Sc2Hf2CoIrCu2 (P-4m2)

This crystal was derived from ScHfIrCu (F-43m) by replacing 50% of the Ir by Co in an ordered pattern.

Method
The geometry is from r2SCAN (VASP, 500 eV cutoff) under symmetry constraints. Single-point runs followed with optPBE-vdW (VASP). Values from PBEsol (VASP) and the machine-learned potential PET-OMat-S follow a separate relaxation.

Computing times, on virtual CPUs of a shared Intel Xeon server
Method | k-points | One run
r2SCAN (VASP) | 9×9×6 | 3.1 min on 8 CPUs
PBEsol (VASP) | 9×9×6 | 1.9 min on 4 CPUs
optPBE-vdW (VASP) | 9×9×6 | 9.7 min on 1 CPU
PET-OMat-S | n/a | under 1 s on 1 CPU
One run is the wall time to compute the 8-atom cell from scratch, at fixed geometry with those k-points, plus any analysis of its bands, orbitals and charges, which differs between methods.

The properties listed below are for a state with no moment on Co. optPBE-vdW is a nonlocal van der Waals functional whose exchange was fitted to molecular dimers. The density of states is a broadened average over interpolated bands, and can be 20% or more from the value at the Fermi level itself.

Structure
The crystal is tetragonal (P-4m2). Its primitive cell in fractional coordinates:
a, b, c = 4.524, 4.524, 6.414 Å; α, β, γ = 90°, 90°, 90°
Sc 0 0 0.0055
Sc 0.5 0.5 0.4945
Cu 0 0.5 0.75
Cu 0.5 0 0.25
Hf 0 0 0.4949
Hf 0.5 0.5 0.0051
Co 0 0.5 0.25
Ir 0.5 0 0.75

Stability
At 0 K, PET-OMat-S finds no imaginary vibration in a supercell of 64 atoms.

Properties
Formation energy (eV/atom): r2SCAN gives −0.467, PBEsol gives −0.455, PET-OMat-S gives −0.466
Volume per atom (Å³): r2SCAN gives 16.41, PBEsol gives 16.06, PET-OMat-S gives 16.69
Bulk modulus (GPa): PET-OMat-S gives 133
Density of states at E_F (states/eV per atom): r2SCAN gives 0.67, PBEsol gives 0.73, optPBE-vdW gives 0.74

It has no band gap in r2SCAN.